Pt2Fe7 (P-31m)

Pt2Fe7 was modelled from Co2Ni7 (P-31m) by replacing Ni by Fe, then replacing Co by Pt.

Method
Structure relaxed by r2SCAN in our DFT code. Relaxed separately: the hybrid HSE06 (our DFT code), PBEsol (our DFT code) and the machine-learned potential PET-OMat-S.

Computing times, on virtual CPUs of a shared AMD EPYC server
Method | k-points | One run
r2SCAN (our DFT code) | 9×9×6 | 2 min on 1 CPU
r2SCAN (VASP) | 9×9×6 | not given
PBEsol (our DFT code) | 9×9×6 | 72 s on 1 CPU
TM (VASP) | 9×9×6 | not given
LAK (VASP) | 9×9×6 | not given
HSEsol (our DFT code) | 9×9×6 | 62 s on 16 CPUs
HSE06 (our DFT code) | 9×9×6 | 68 s on 16 CPUs
PET-OMat-S | n/a | under 1 s on 1 CPU
PBEsol+DMFT (w2dynamics) | 10×10×6 | not given
One run is the wall time to compute the 9-atom cell from scratch, at fixed geometry with those k-points, plus any analysis of its bands, orbitals and charges, which differs between methods. DMFT's k-points and times are for primitive cells, which can have fewer atoms, and one run covers its bands and all the iterations of its loop.

A machine-learned potential finds that this structure, once disturbed, distorts and gains at least 64 meV per atom. r2SCAN tends to overstate a metal's moments. HSE06 tends to make a metal's bands too wide and its moments too large, so a GGA is often nearer to measurement. The density of states is a broadened average over interpolated bands, and can be 20% or more from the value at the Fermi level itself. Bulk Pt2Fe7 was computed with parallel spins. At its relaxed geometry under PBEsol, the lower of two antiparallel starts ends about 25 meV per magnetic atom higher, and no other order was tried.

Structure
The crystal is trigonal (P-31m). Its primitive cell in extended XYZ format, in Å:
9
Lattice="4.6921 0 0 -2.346 4.0635 0 0 0 6.1628" pbc="T T T"
Pt 0 2.709 0
Pt 2.346 1.354 0
Fe 0 0 0
Fe 1.548 0 2.1
Fe 3.145 0 4.063
Fe -0.774 1.34 2.1
Fe -1.572 2.723 4.063
Fe 1.572 2.723 2.1
Fe 0.774 1.34 4.063

Properties
Property | r2SCAN | HSE06 | PBEsol | PET-OMat-S
Formation energy (eV/atom) | −0.091 | n/a | 0.046 | 0.011
Spin moment per atom (μB) | 2.34 | 2.49 | 2.16 | n/a
Volume per atom (Å³) | 13.06 | 13.49 | 12.49 | 13.05
Density of states at E_F (states/eV per atom) | 0.51 | 0.35 | 1.00 | n/a
Highest phonon at Γ (cm⁻¹) | 300 | n/a | 269 | 251

It has no band gap in r2SCAN, and the states at the Fermi level are mainly Fe d. It has none in HSEsol or HSE06 either. Dynamical mean-field theory (PBEsol+DMFT in w2dynamics; U = 6.6 eV and J = 0.82 eV on Fe d) describes the paramagnet at 600 K. Such results depend on U and J. The paramagnet is a metal whose carriers scatter off the localised d electrons of Fe, so no mass enhancement is given. It has unscreened d moments of up to 2.2 μB.

Stability
At 0 K, r2SCAN finds no imaginary vibration at the zone centre, though PBEsol finds it unstable against strain.